Computed properties of CoAlCu2 (R-3m)

This crystal was built from CoPtCu2 (R-3m; itself made from Co by substitution) by replacing Pt by Al.

How was it computed?
VASP relaxed the cell in PBEsol, with PBE PAW potentials (Al, Co, Cu), a 500 eV cutoff, Gaussian smearing of 0.1 eV.

Computing times, on virtual CPUs of a shared server
Method | k-points | One run
PBEsol (VASP) | 16×16×16 | 4.7 min on 2 CPUs
One run is the wall time to compute the 4-atom cell from scratch, at fixed geometry with those k-points, plus any analysis of its bands, orbitals and charges, which differs between methods.

The plasma energy is the unscreened one, from the bands' slopes on the Fermi surface, which was sampled on a fine grid of its own, and not on the k-mesh. It is not the plasmon's energy, which is shifted by transitions between bands. Among metals that have been measured, Drude fits to optical data mostly come within 10% of such values for simple and noble metals. They are up to about 40% lower for transition metals and their compounds, and lower still for strongly correlated ones. The mean over directions is a root mean square. Bulk CoAlCu2 was computed with parallel spins. At its relaxed geometry under PBEsol, one antiparallel start ends about 145 meV per magnetic atom higher, and no other order was tried.

Where are the atoms?
data_CoAlCu2
_symmetry_space_group_name_H-M 'R-3m'
_symmetry_Int_Tables_number 166
_cell_length_a 2.591
_cell_length_b 2.591
_cell_length_c 24.744
_cell_angle_alpha 90
_cell_angle_beta 90
_cell_angle_gamma 120
loop_
_atom_site_label
_atom_site_fract_x
_atom_site_fract_y
_atom_site_fract_z
Co1 0 0 0
Cu1 0 0 0.2515
Al1 0 0 0.5

What does the calculation predict?
Method | Formation energy (eV/atom) | Spin moment per atom (μB) | Volume per atom (Å³) | Drude plasma energy (mean over directions), in eV
PBEsol | 0.070 | 0.42 | 11.99 | 5.82

It has no band gap in PBEsol, and the states at the Fermi level are mainly Co d.

What is known of its stability?
In PBEsol it is unstable against its elements.